Relaxed structures: GeSi2O6

The amount of N in GeSi2O6 was varied, by putting it in place of one O atom (site 2 of 3) in cells of 36 and 9 atoms. In each cell the atoms and the lattice relaxed.

N substituting for O (site 2 of 3) in GeSi2O6 (C2), 4.17% N, spin-polarized, relaxed in PBEsol (VASP):
36
Lattice="0.0409 4.9275 5.5152 -0.0023 -4.9184 5.5073 8.7084 0.038 0.0301" pbc="T T T"
O 4.943 0.87 1.301
Si 1.953 -1.125 1.892
Si 6.382 1.359 1.877
O 6.168 -2.052 2.467
O 1.792 0.377 2.487
O 2.48 -2.09 3.096
O 6.874 0.4 3.1
Si 6.705 -1.105 3.68
Si 2.345 1.333 3.689
O 8.156 -1.623 4.21
O 3.798 0.813 4.202
O 8.219 3.329 4.191
O 1.285 -3.67 4.91
O 5.658 -1.16 4.931
O 1.293 1.269 4.936
O 5.737 3.789 4.927
Ge 0.015 -2.635 5.509
Ge 4.378 -0.146 5.535
Ge 8.733 2.35 5.538
Ge 4.408 4.741 5.543
O 7.453 1.34 6.141
N 3.119 3.606 6.112
O 7.473 -3.621 6.173
O 3.132 -1.183 6.167
O 0.588 -1.596 6.783
O 4.937 0.889 6.821
O 0.543 3.354 6.814
Si 2.03 -1.125 7.369
Si 6.388 1.379 7.376
O 6.221 -2.052 7.969
O 1.865 0.379 7.96
O 2.505 -2.088 8.593
O 6.915 0.412 8.574
Si 6.757 -1.089 9.171
Si 2.384 1.317 9.183
O 3.835 0.824 9.725

N substituting for O (site 2 of 3) in GeSi2O6 (C2), 16.7% N, spin-polarized, relaxed in PBEsol (VASP):
9
Lattice="-0.0871 -4.8834 -0.0162 -4.3811 2.3656 0.0312 0.0277 -0.0187 -5.5056" pbc="T T T"
Ge -4.378 -0.299 -5.466
N -1.276 -3.779 -4.88
O -3.806 0.858 -4.27
Si -2.464 -3.583 -3.645
O -2.66 -2.081 -3.046
O -1.9 0.344 -2.397
Si -2.06 -1.173 -1.827
O -0.6 -1.735 -1.377
O -3.058 -1.236 -0.543
